Relaxed structures: HfN

Films of HfN with (001) faces were cut to different thicknesses. Each has the bulk's composition, and bare surfaces. The in-plane lattice was held at the bulk's, and all atoms relaxed.

The (001) surface of HfN (Fm-3m), 13.5 Å film, relaxed in PBEsol (VASP):
12
Lattice="3.175 0 0 0 3.175 0 0 0 24.2255" pbc="T T F"
N 1.588 1.588 6.426
Hf 0 0 6.618
N 0 0 8.724
Hf 1.588 1.588 8.77
Hf 0 0 10.954
N 1.588 1.588 11.039
N 0 0 13.186
Hf 1.588 1.588 13.272
Hf 0 0 15.455
N 1.588 1.588 15.501
Hf 1.588 1.588 17.607
N 0 0 17.799

The (001) surface of HfN (Fm-3m), 18.0 Å film, relaxed in PBEsol (VASP):
16
Lattice="3.175 0 0 0 3.175 0 0 0 28.7157" pbc="T T F"
N 1.588 1.588 6.422
Hf 0 0 6.611
N 0 0 8.735
Hf 1.588 1.588 8.754
Hf 0 0 10.975
N 1.588 1.588 11.009
N 0 0 13.204
Hf 1.588 1.588 13.256
Hf 0 0 15.46
N 1.588 1.588 15.512
N 0 0 17.706
Hf 1.588 1.588 17.741
Hf 0 0 19.962
N 1.588 1.588 19.98
Hf 1.588 1.588 22.105
N 0 0 22.293
